Relaxed structures: Ti2SnO6

In Ti2SnO6, every Sn atom was replaced by C or Ge. Each began in the structure of Ti2SnO6, and the atoms and the lattice relaxed within its symmetry.

Ti2GeO6 (C222), held on the lattice of Ti2SnO6, relaxed in PBE (VASP):
{"group": "C222", "cell": {"a": 5.787, "b": 10.321, "c": 6.448}, "sites": [["Ge", "2b", 0, 0.5, 0], ["O", "4h", 0, 0.2202, 0.5], ["O", "8l", 0.168, 0.3923, 0.1617], ["Ti", "4k", 0.25, 0.25, 0.3251]]}
